Relaxed structures: TaNbMn

In TaNbMn, the spins of the Mn atoms were started parallel, alternating in sign from one plane of Mn to the next, or absent. Indices refer to the conventional cell of the ordered crystal (Imma). On the tetragonal axes of the simpler crystal in which Nb and Mn aren't told apart, (001) is of the type {001}, (100) is of the type {100} and (110) is of the type {110}. The atoms, the lattice and the sizes of the moments relaxed in each state.

TaNbMn (Imma), spins ferromagnetic, relaxed in PBEsol (VASP):
{"group": "Imma", "cell": {"a": 5.126, "b": 5.261, "c": 6.892}, "sites": [["Mn", "4d", 0.25, 0.25, 0.75], ["Nb", "4a", 0, 0, 0], ["Ta", "4e", 0, 0.25, 0.3835]]}

TaNbMn (Imma), spins alternating (001) planes, relaxed in PBEsol (VASP):
{"group": "Imma", "cell": {"a": 5.113, "b": 5.264, "c": 6.903}, "sites": [["Mn", "4d", 0.25, 0.25, 0.75], ["Nb", "4b", 0, 0, 0.5], ["Ta", "4e", 0, 0.25, 0.1165]]}

TaNbMn (Imma), spins alternating (100) planes, relaxed in PBEsol (VASP):
{"group": "Imma", "cell": {"a": 5.122, "b": 5.295, "c": 6.833}, "sites": [["Mn", "4d", 0.25, 0.25, 0.75], ["Nb", "4a", 0, 0, 0], ["Ta", "4e", 0, 0.25, 0.3862]]}

TaNbMn (Imma), spins alternating (110) planes, relaxed in PBEsol (VASP):
{"group": "Imma", "cell": {"a": 5.122, "b": 5.296, "c": 6.831}, "sites": [["Mn", "4d", 0.25, 0.25, 0.75], ["Nb", "4a", 0, 0, 0], ["Ta", "4e", 0, 0.25, 0.386]]}

TaNbMn (Imma), no spin, relaxed in PBEsol (VASP):
{"group": "Imma", "cell": {"a": 5.122, "b": 5.296, "c": 6.831}, "sites": [["Mn", "4d", 0.25, 0.25, 0.75], ["Nb", "4a", 0, 0, 0], ["Ta", "4e", 0, 0.25, 0.386]]}
